Relaxed structures: La3Rh4Ga2

One point defect at a time was put into La3Rh4Ga2: Rh-on-Ga antisite; Rh vacancy (next to 3 Ga, 4 La and 3 Rh); La interstitial. The perfect cell has 27 atoms. Its lattice was held, and the atoms relaxed.

A neutral Rh-on-Ga antisite in La3Rh4Ga2 (C2/m), 27-atom cell, relaxed in r2SCAN:
27
Lattice="5.2206 -6.3541 -0.0113 -5.2206 -6.3541 0.0113 1.0627 0 -8.5979" pbc="T T T"
La 1.045 -8.449 -8.591
La 1.045 -4.259 -8.591
Rh 3.215 -6.354 -7.868
Rh -1.885 -8.489 -7.776
Rh -1.885 -4.219 -7.776
Ga 4.175 -8.404 -6.843
Ga 4.175 -4.304 -6.843
Rh -0.843 -6.354 -6.574
Rh 4.919 -6.354 -5.516
La 1.984 -10.689 -5.413
Rh -0.269 -8.729 -5.435
La 1.778 -6.354 -5.396
Rh -0.269 -3.979 -5.435
La 1.984 -2.019 -5.413
La -0.89 -10.577 -3.295
La -0.89 -2.131 -3.295
La -0.896 -6.354 -3.238
Rh 1.298 -8.495 -3.082
Rh -3.873 -6.354 -3.067
Rh 1.298 -4.214 -3.082
Ga 2.055 -6.354 -1.85
Ga -3.126 -8.466 -1.786
Ga -3.126 -4.242 -1.786
Rh 3.062 -8.457 -0.832
Rh 3.062 -4.251 -0.832
Rh -2.261 -6.354 -0.69
La 5.215 -6.354 -0.077

A neutral Rh-on-Ga antisite in La3Rh4Ga2 (C2/m), 27-atom cell, relaxed in PBEsol:
27
Lattice="5.155 -6.3085 -0.0005 -5.155 -6.3085 0.0005 1.0318 0 -8.4887" pbc="T T T"
La 1.02 -8.383 -8.475
La 1.02 -4.234 -8.475
Rh 3.16 -6.308 -7.765
Rh -1.882 -8.423 -7.687
Rh -1.882 -4.194 -7.687
Ga 4.116 -8.348 -6.732
Ga 4.116 -4.269 -6.732
Rh -0.819 -6.308 -6.503
Rh -0.258 -8.653 -5.365
Rh 4.845 -6.308 -5.412
Rh -0.258 -3.964 -5.365
La 1.955 -10.621 -5.334
La 1.774 -6.308 -5.316
La 1.955 -1.996 -5.334
La -0.905 -10.494 -3.255
La -0.905 -2.123 -3.255
La -0.9 -6.308 -3.21
Rh 1.264 -8.433 -3.054
Rh 1.264 -4.184 -3.054
Rh -3.865 -6.308 -3.042
Ga -3.109 -8.406 -1.785
Ga 2.022 -6.308 -1.836
Ga -3.109 -4.211 -1.785
Rh 3.029 -8.402 -0.813
Rh 3.029 -4.215 -0.813
Rh -2.225 -6.308 -0.697
La 5.15 -6.308 -0.064

A neutral Rh vacancy (next to 3 Ga, 4 La and 3 Rh) in La3Rh4Ga2 (C2/m), 27-atom cell, relaxed in r2SCAN:
26
Lattice="5.2206 -6.3541 -0.0113 -5.2206 -6.3541 0.0113 1.0627 0 -8.5979" pbc="T T T"
Rh -1.933 -8.396 -7.89
Rh -1.933 -4.312 -7.89
Rh 3.251 -6.354 -7.775
Ga 4.201 -8.51 -6.81
Ga 4.201 -4.199 -6.81
Ga -1.114 -6.354 -6.726
Rh -0.347 -8.419 -5.478
Rh 4.985 -6.354 -5.526
Rh -0.347 -4.289 -5.478
La 1.888 -6.354 -5.373
La 1.93 -10.57 -5.333
La 1.93 -2.138 -5.333
La -0.88 -10.631 -3.27
La -0.88 -2.077 -3.27
La -0.956 -6.354 -3.183
Rh 1.218 -8.37 -3.07
Rh 1.218 -4.339 -3.07
Rh -3.747 -6.354 -3.048
Ga -3.174 -8.524 -1.842
Ga -3.174 -4.184 -1.842
Ga 2.064 -6.354 -1.737
Rh 3.055 -8.487 -0.798
Rh 3.055 -4.221 -0.798
La 0.111 -8.56 -0.001
La -5.045 -6.354 -0.04
La 0.111 -4.149 -0.001

A neutral Rh vacancy (next to 3 Ga, 4 La and 3 Rh) in La3Rh4Ga2 (C2/m), 27-atom cell, relaxed in PBEsol:
26
Lattice="5.155 -6.3085 -0.0005 -5.155 -6.3085 0.0005 1.0318 0 -8.4887" pbc="T T T"
La 1.124 -8.491 -8.485
La 1.124 -4.126 -8.485
Rh -1.931 -8.338 -7.788
Rh -1.931 -4.279 -7.788
Rh 3.195 -6.308 -7.682
Ga 4.148 -8.445 -6.702
Ga 4.148 -4.172 -6.702
Ga -1.091 -6.308 -6.648
Rh 4.946 -6.308 -5.461
Rh -0.326 -8.361 -5.401
Rh -0.326 -4.256 -5.401
La 1.913 -10.485 -5.258
La 1.875 -6.308 -5.289
La 1.913 -2.132 -5.258
La -0.892 -10.556 -3.235
La -0.892 -2.061 -3.235
Rh -3.747 -6.308 -3.059
La -0.963 -6.308 -3.139
Rh 1.187 -8.328 -3.031
Rh 1.187 -4.289 -3.031
Ga -3.149 -8.44 -1.828
Ga -3.149 -4.177 -1.828
Ga 2.031 -6.308 -1.738
Rh 3.018 -8.43 -0.784
Rh 3.018 -4.187 -0.784
La -5.01 -6.308 -0.032

A neutral La interstitial in La3Rh4Ga2 (C2/m), 27-atom cell, relaxed in r2SCAN:
28
Lattice="5.2206 -6.3541 -0.0113 -5.2206 -6.3541 0.0113 1.0627 0 -8.5979" pbc="T T T"
Rh -2.34 -8.472 -7.797
Rh 3.32 -6.453 -7.832
Rh -1.9 -4.138 -7.82
Ga 0.003 -2.118 -7.251
Ga -1.157 -6.358 -6.815
Ga 4.064 -4.232 -6.826
La 2.57 -8.472 -5.949
Rh -0.271 -8.472 -5.646
Rh 4.841 -6.576 -5.473
Rh -0.379 -4.014 -5.462
La 1.606 -11.25 -5.296
La 1.606 -5.694 -5.296
La 2.046 -2.118 -5.104
La -0.861 -10.53 -3.275
La -0.861 -6.414 -3.275
Rh 1.188 -8.472 -3.11
Rh 1.242 -4.2 -2.96
La -0.925 -2.118 -3.046
Rh -3.978 -6.39 -2.949
Ga 2.061 -6.36 -1.862
Ga -3.16 -4.23 -1.851
Ga -3.142 -8.472 -1.72
Rh 2.959 -8.472 -0.878
Rh -2.166 -6.354 -0.774
Rh 3.055 -4.236 -0.786
La 0.098 -12.495 -0.156
La -0.202 -8.472 -0.163
La 0.098 -4.449 -0.156

A neutral La interstitial in La3Rh4Ga2 (C2/m), 27-atom cell, relaxed in PBEsol:
28
Lattice="5.155 -6.3085 -0.0005 -5.155 -6.3085 0.0005 1.0318 0 -8.4887" pbc="T T T"
Rh -2.325 -8.411 -7.686
Rh 3.255 -6.411 -7.725
Rh -1.9 -4.104 -7.724
Ga 0.009 -2.103 -7.142
Ga -1.133 -6.307 -6.713
Ga 4.022 -4.207 -6.713
La 2.503 -8.411 -5.861
Rh -0.271 -8.411 -5.559
Rh 4.764 -6.527 -5.388
Rh -0.391 -3.987 -5.387
La 1.605 -11.155 -5.23
La 1.605 -5.668 -5.23
La 2.036 -2.103 -5.009
La -0.869 -10.472 -3.25
La -0.869 -6.351 -3.25
Rh 1.156 -8.411 -3.075
La -0.926 -2.103 -3.04
Rh -3.955 -6.352 -2.928
Rh 1.2 -4.162 -2.929
Ga 2.03 -6.316 -1.857
Ga -3.125 -4.198 -1.856
Ga -3.118 -8.411 -1.707
Rh 2.934 -8.411 -0.858
Rh -2.147 -6.306 -0.765
Rh 3.008 -4.208 -0.765
La 0.083 -12.401 -0.156
La -0.19 -8.411 -0.183
La 0.083 -4.422 -0.156
